Magnetic moments of Cs3Fe2NiF9 (C2)

The starting structure is that of CsNiF3 (R-3m), with the Ni on one of its sites replaced by Fe.

Method
VASP relaxed the atoms and the lattice in PBE+U, with PBE PAW potentials (F, Fe_pv, Ni_pv, Cs_sv), a 520 eV cutoff, Gaussian smearing of 0.05 eV, U = 5.3 eV on Fe d, U = 6.2 eV on Ni d and 4×4×4 k-points along the computed cell's own vectors. r2SCAN was run once at that geometry, with no U, from the same starting spins. The spins are collinear and spin–orbit coupling is left out, so no moment has an orbital part. An atom's moment is the part within a sphere round it, so the atoms' moments needn't add up to the cell's. In a test, such moments on V to Ni lay typically 0.2 to 0.4 μB from measured ordered moments. In a test, a search of spin orders like the one below ended with antiparallel spins for three in four known antiferromagnets, and with parallel ones for seven in eight ferromagnets.

Computing times, on virtual CPUs of a shared Intel Xeon server
Method | k-points | Work | Runs | Total CPU time
PBE+U (VASP) | 4×4×4 | 1 cell of 15 atoms, relaxed | 17 | 29 h
r2SCAN (VASP) | 4×4×4 | 1 cell of 15 atoms, fixed geometry | 1 | 6 h
A total includes any relaxation, mostly from another method's geometry, and further runs for band edges, spin states, other properties or references, whose cells and meshes can differ.

The PBE+U formation energy is against the pure elements, each relaxed by the same method but with no U on Fe or Ni. It includes the fitted corrections of Wang et al. (2021) that the Materials Project uses: −0.462 eV for each F, −2.256 eV for each Fe and −2.541 eV for each Ni. In a test on known compounds, such values lay typically 0.05 eV per atom from measured enthalpies, and over 0.18 in one case of ten. It doesn't show whether the crystal is stable against other compounds.

Structure
The crystal is monoclinic (C2). Its 15-atom cell in extended XYZ format, in Å:
15
Lattice="3.1615 5.5136 -0.025 -3.1615 5.5136 -0.025 0 -3.7104 7.6677" pbc="T T T"
F -1.496 -0.958 7.646
F -1.496 4.549 7.611
F 0.073 1.796 7.628
F -0.014 2.08 2.5
F 1.313 4.418 2.452
F -1.387 4.444 2.484
F 1.313 2.884 5.137
F -0.014 5.223 5.088
F -1.387 2.858 5.105
Fe 0.001 3.642 6.57
Fe 0.001 3.661 1.018
Ni -0.048 3.651 3.794
Cs -3.122 1.796 7.628
Cs -0.013 7.317 2.732
Cs -0.013 -0.015 4.856

Spin moments in μB, in the same order of atoms:
PBE+U: −0.01 0.01 0.00 0.01 0.00 0.01 0.05 0.04 0.05 3.77 −3.77 1.82 0.00 0.00 0.00
r2SCAN: −0.02 0.02 0.00 0.01 0.00 0.01 0.08 0.07 0.07 3.68 −3.68 1.74 0.00 0.00 0.00

Results
Property | Method and value
Net spin moment of the 15-atom cell | PBE+U gives 2.00 μB, r2SCAN gives 1.99 μB
Formation energy | PBE+U gives −2.736 eV/atom
Volume | PBE+U gives 17.78 Å³ per atom

In PBE+U the state given has antiparallel spins that don't cancel, and a gap at the computed k-points. Its spins started with sizes of 5 μB on Fe and 3 μB on Ni. The crystal was first relaxed from a start with parallel spins, and two other patterns of signs were then tried at that geometry. The lower lay 315 meV per atom of Fe or Ni below the first state, so it was relaxed in its turn and was taken further. The first had parallel spins, with a net moment of 10.00 μB for this cell. An order that wasn't tried may lie lower. While the symmetry was kept, the lowest of these states had partly filled d levels and no gap. So it was relaxed again with no symmetry, which lets the d orbitals fill otherwise. That lowered it by 80 meV per atom, and gave the structure and values here. The orders weren't compared again. Any distortions of under 0.02 Å were then averaged out. The crystal started in the space group R-3m and ended in C2. That change may belong to this one state at 0 K, and need not be seen in a sample.